Trigonal NaNiInF6 from first principles

The starting structure is that of LiZnInF6 (P321), with Zn replaced by Ni, and Li replaced by Na.

VASP relaxed the atoms and the lattice in PBE+U, with PBE PAW potentials (F, Na_pv, Ni_pv, In_d), a 520 eV cutoff, Gaussian smearing of 0.05 eV, U = 6.2 eV on Ni d and 3×3×5 k-points along the computed cell's own vectors. r2SCAN was run once at that geometry, with no U, from the same starting spins. The spins are collinear and spin–orbit coupling is left out, so no moment has an orbital part. An atom's moment is the part within a sphere round it, so the atoms' moments needn't add up to the cell's. In a test, such moments on V to Ni lay typically 0.2 to 0.4 μB from measured ordered moments. In a test, a search of spin orders like the one below ended with antiparallel spins for three in four known antiferromagnets, and with parallel ones for seven in eight ferromagnets.

Computing times, on virtual CPUs of a shared Intel Xeon server
Method | k-points | Work | Runs | Total CPU time
PBE+U (VASP) | 3×3×5 | 1 cell of 27 atoms, relaxed | 3 | 4.3 h
r2SCAN (VASP) | 3×3×5 | 1 cell of 27 atoms, fixed geometry | 1 | 2.6 h
A total includes any relaxation, mostly from another method's geometry, and further runs for band edges, spin states, other properties or references, whose cells and meshes can differ.

The PBE+U formation energy is against the pure elements, each relaxed by the same method but with no U on Ni. It includes the fitted corrections of Wang et al. (2021) that the Materials Project uses: −0.462 eV for each F and −2.541 eV for each Ni. In a test on known compounds, such values lay typically 0.05 eV per atom from measured enthalpies, and over 0.18 in one case of ten. It doesn't show whether the crystal is stable against other compounds.

The crystal is trigonal (P321). Its 27-atom cell in POSCAR format:
NaNiInF6
1.0
9.3235 0 0
-4.6617 8.0744 0
0 0 4.7862
F Na Ni In
18 3 3 3
Direct
0.1148 0.5598 0.2477
0.4402 0.555 0.2477
0.5598 0.1148 0.7523
0.445 0.8852 0.2477
0.555 0.4402 0.7523
0.8852 0.445 0.7523
0.0888 0.2239 0.2231
0.7761 0.8648 0.2231
0.2239 0.0888 0.7769
0.1352 0.9112 0.2231
0.8648 0.7761 0.7769
0.9112 0.1352 0.7769
0.4518 0.2045 0.2562
0.7955 0.2472 0.2562
0.2045 0.4518 0.7438
0.7528 0.5482 0.2562
0.2472 0.7955 0.7438
0.5482 0.7528 0.7438
0.6933 0 0.5
0 0.6933 0.5
0.3067 0.3067 0.5
0.3543 0 0
0 0.3543 0
0.6457 0.6457 0
0 0 0
0.3333 0.6667 0.4941
0.6667 0.3333 0.5059

Spin moments in μB, in the same order of atoms:
PBE+U: 0.02 0.02 0.02 0.02 0.02 0.02 0.02 0.02 0.02 0.02 0.02 0.02 0.02 0.02 0.02 0.02 0.02 0.02 0.00 0.00 0.00 1.85 1.85 1.85 0.00 0.01 0.01
r2SCAN: 0.03 0.03 0.03 0.03 0.03 0.03 0.03 0.03 0.03 0.03 0.03 0.03 0.03 0.03 0.03 0.03 0.03 0.03 0.00 0.00 0.00 1.78 1.78 1.78 0.00 0.01 0.01

Net spin moment of the 27-atom cell: PBE+U gives 6.00 μB, r2SCAN gives 6.00 μB
Formation energy: PBE+U gives −2.711 eV/atom
Volume: PBE+U gives 13.34 Å³ per atom

In PBE+U the state given has parallel spins, and a gap at the computed k-points. Its spins started with sizes of 3 μB on Ni. The crystal was first relaxed from a start with parallel spins, and one other pattern of signs was then tried at that geometry. The first state is the one given. The other had antiparallel spins that don't cancel, with a net moment of 2.00 μB for this cell, and lay within 1 meV per atom of Ni of it, above or below. So small a difference leaves the true order open. The relaxation kept the symmetry of the atoms and their starting spins. Any distortions of under 0.02 Å were then averaged out.